Relaxed structures: MnCo2CuN

In MnCo2CuN, every Co atom was replaced by Cr, Fe or Ni. Each began in the structure of MnCo2CuN, and the atoms and the lattice relaxed within its symmetry.

MnCr2CuN (P4/mmm), spin-polarized, relaxed in PBEsol (our DFT code):
{"group": "P4/mmm", "cell": {"a": 3.742, "c": 3.732}, "sites": [["Cr", "2e", 0, 0.5, 0.5], ["Cu", "1c", 0.5, 0.5, 0], ["Mn", "1a", 0, 0, 0], ["N", "1b", 0, 0, 0.5]]}

MnCr2CuN (P4/mmm), spin-polarized, relaxed in HSE06 (our DFT code):
{"group": "P4/mmm", "cell": {"a": 3.981, "c": 4.196}, "sites": [["Cr", "2e", 0, 0.5, 0.5], ["Cu", "1c", 0.5, 0.5, 0], ["Mn", "1a", 0, 0, 0], ["N", "1b", 0, 0, 0.5]]}

MnFe2CuN (P4/mmm), spin-polarized, relaxed in PBEsol (our DFT code):
{"group": "P4/mmm", "cell": {"a": 3.704, "c": 3.694}, "sites": [["Cu", "1c", 0.5, 0.5, 0], ["Fe", "2e", 0, 0.5, 0.5], ["Mn", "1a", 0, 0, 0], ["N", "1b", 0, 0, 0.5]]}

MnNi2CuN (P4/mmm), spin-polarized, not the ground state, relaxed in PBEsol (our DFT code):
{"group": "P4/mmm", "cell": {"a": 3.726, "c": 3.738}, "sites": [["Cu", "1c", 0.5, 0.5, 0], ["Mn", "1a", 0, 0, 0], ["N", "1b", 0, 0, 0.5], ["Ni", "2e", 0, 0.5, 0.5]]}

MnNi2CuN (P4/mmm), spin-polarized, not the ground state, relaxed in HSE06 (our DFT code):
{"group": "P4/mmm", "cell": {"a": 3.819, "c": 3.881}, "sites": [["Cu", "1c", 0.5, 0.5, 0], ["Mn", "1a", 0, 0, 0], ["N", "1b", 0, 0, 0.5], ["Ni", "2e", 0, 0.5, 0.5]]}

MnNi2CuN (P4/mmm), spin-polarized, not the ground state, relaxed in LDA (CP2K):
{"group": "P4/mmm", "cell": {"a": 3.683, "c": 3.74}, "sites": [["Cu", "1c", 0.5, 0.5, 0], ["Mn", "1a", 0, 0, 0], ["N", "1b", 0, 0, 0.5], ["Ni", "2e", 0, 0.5, 0.5]]}
